Crystal record: Sr2NiAg (P63/mmc)

Sr2NiAg was built from Sr2NiCu (P63/mmc) by replacing Cu by Ag.

Method
We optimised the atoms and lattice with plane-wave r2SCAN, keeping the symmetry. For comparison we relaxed it with the hybrid HSE06, PBEsol and the machine-learned potential MACE-MPA-0.

Computing times, on virtual CPUs of a shared Intel Xeon server
Method | k-points | One run
r2SCAN | 11×11×3 | 1.7 min on 1 CPU
PBEsol | 11×11×3 | 92 s on 1 CPU
r2SCAN+rVV10 | 11×11×3 | 76 s on 1 CPU
HSE06 | 9×9×3 | 73 s on 12 CPUs
MACE-MPA-0 | n/a | under 1 s on 1 CPU
One run is the wall time to compute the 8-atom cell from scratch, at fixed geometry with those k-points, plus any analysis of its bands, orbitals and charges, which differs between methods.

The properties listed below are for a state with no moment on Ni. HSE06 tends to make a metal's bands too wide and its moments too large, so a GGA is often nearer to measurement. The density of states is a broadened average over interpolated bands, and can be 20% or more from the value at the Fermi level itself.

Properties
Formation energy (eV/atom): r2SCAN gives −0.058, HSE06 gives −0.048, PBEsol gives −0.067, MACE-MPA-0 gives −0.091
Volume per atom (Å³): r2SCAN gives 32.93, HSE06 gives 33.61, PBEsol gives 31.62, MACE-MPA-0 gives 33.71
Bulk modulus (GPa): r2SCAN gives 25, PBEsol gives 25, MACE-MPA-0 gives 22
Density of states at E_F (states/eV per atom): r2SCAN gives 0.74, HSE06 gives 0.64, PBEsol gives 0.74
Shear modulus (GPa): r2SCAN gives 9, PBEsol gives 10, MACE-MPA-0 gives 10
Debye temperature from elasticity (K): r2SCAN gives 154, PBEsol gives 155, MACE-MPA-0 gives 161
Highest phonon at Γ (cm⁻¹): PBEsol gives 201, MACE-MPA-0 gives 167

It has no band gap in r2SCAN. It has none in HSE06 either.

Stability
At 0 K, PBEsol finds no imaginary vibration at the zone centre.

Structure
The crystal is hexagonal (P63/mmc). Its primitive cell in fractional coordinates:
a, b, c = 4.408, 4.408, 15.659 Å; α, β, γ = 90°, 90°, 120°
Ni 0 0 0.25
Ni 0 0 0.75
Ag 0.3333 0.6667 0.25
Ag 0.6667 0.3333 0.75
Sr 0.3333 0.6667 0.6231
Sr 0.6667 0.3333 0.3769
Sr 0.6667 0.3333 0.1231
Sr 0.3333 0.6667 0.8769